Crystal record: NaGaH (R-3m)

This crystal was built from KGaH (R-3m) by replacing K by Na.

Method
Structure relaxed by r2SCAN in the program VASP. Also run on that structure: the hybrid HSE06 (VASP). Relaxed separately: PBEsol (Quantum ESPRESSO) and the machine-learned potential MACE-MPA-0.

Computing times, on virtual CPUs of a shared Intel Xeon server
Method | k-points | One run
r2SCAN (VASP) | 9×9×9 | not given
r2SCAN (GPAW) | 9×9×9 | 2.4 min on 6 CPUs
PBEsol (Quantum ESPRESSO) | 9×9×9 | not given
r2SCAN+rVV10 (VASP) | 9×9×9 | not given
OFR2 (VASP) | 9×9×9 | not given
HSE06 (VASP) | 8×8×8 | not given
MACE-MPA-0 | n/a | under 1 s on 1 CPU
One run is the wall time to compute the 6-atom cell from scratch, at fixed geometry with those k-points, plus any analysis of its bands, orbitals and charges, which differs between methods. HSE06 (VASP) takes its exact exchange from every second k-point along each axis.

Structure
Trigonal, R-3m (No. 166, hexagonal axes), with a = 4.449 Å, c = 17.810 Å
H 6c (0, 0, 0.2260)
Na 6c (0, 0, 0.0970)
Ga 6c (0, 0, 0.3222)

Na has 4 H at 2.30 to 2.58 Å.

Properties
Property | Method and value
Band gap (eV) | r2SCAN gives 0.00, HSE06 gives 0.39, PBEsol gives 0.00
Formation energy (eV/atom) | r2SCAN gives −0.228, PBEsol gives −0.159, MACE-MPA-0 gives −0.173
Volume per atom (Å³) | r2SCAN gives 16.96, PBEsol gives 16.98, MACE-MPA-0 gives 17.22
Bulk modulus (GPa) | PBEsol gives 31, MACE-MPA-0 gives 30
Shear modulus (GPa) | PBEsol gives 22, MACE-MPA-0 gives 17
Debye temperature from elasticity (K) | PBEsol gives 343, MACE-MPA-0 gives 308

It has no band gap in r2SCAN.

Stability
At 0 K, r2SCAN finds no imaginary vibration at the zone centre.